Computed properties of SrMg5 (F-43m)

The starting structure is a calculated one from the Alexandria database (agm003198042).

The geometry is from PBEsol (our DFT code, 420 eV cutoff) under symmetry constraints. Values from the machine-learned potential PET-OMAD-S follow a separate relaxation.

Computing times, on virtual CPUs of a shared AMD EPYC server
Method | k-points | One run
PBEsol (our DFT code) | 7×7×7 | 13 s on 1 CPU
r2SCAN (our DFT code) | 7×7×7 | 35 s on 1 CPU
rMS-RPBEl (VASP) | 7×7×7 | not given
HSE06 (our DFT code) | 6×6×6 | 41 s on 4 CPUs
PET-OMAD-S | n/a | under 1 s on 1 CPU
One run is the wall time to compute the 6-atom cell from scratch, at fixed geometry with those k-points, plus any analysis of its bands, orbitals and charges, which differs between methods.

PBEsol: This metal's shear constants change too much with the k-mesh or smearing to give. The plasma energy is the unscreened one, from the bands' slopes on the Fermi surface, which was sampled on a fine grid of its own, and not on the k-mesh. It is not the plasmon's energy, which is shifted by transitions between bands. Among metals that have been measured, Drude fits to optical data mostly come within 10% of such values for simple and noble metals. They are up to about 40% lower for transition metals and their compounds, and lower still for strongly correlated ones. The resistivity is only the part that phonons cause in a perfect, ordered crystal, by the Boltzmann equation with harmonic phonons and no thermal expansion. ABINIT's is scaled to our DFT code's PBEsol plasma energy. In tests, half of 74 compounds measured 1.1 to 2 times r2SCAN's value, or 1.2 to 2.1 times PBEsol's, in part from their defects. A quarter measured more, carbides often several times as much, and a few about a third less than was computed.

The crystal is cubic (F-43m). Its primitive cell in fractional coordinates:
a, b, c = 6.103, 6.103, 6.103 Å; α, β, γ = 60°, 60°, 60°
Mg 0.75 0.75 0.75
Mg 0.3755 0.8736 0.3755
Mg 0.3755 0.3755 0.8736
Mg 0.3755 0.3755 0.3755
Mg 0.8736 0.3755 0.3755
Sr 0 0 0

At 0 K, PBEsol finds no imaginary vibration in a supercell of 48 atoms.

Property | PBEsol | PET-OMAD-S
Formation energy (eV/atom) | −0.021 | −0.028
Volume per atom (Å³) | 26.79 | 26.63
Resistivity from phonons at 300 K (mean over directions), in μΩ cm | 15.6 | n/a
Drude plasma energy (mean over directions), in eV | 5.10 | n/a

It has no band gap in PBEsol, and the states at the Fermi level are mainly Mg p and Mg s. It has none in HSE06 either.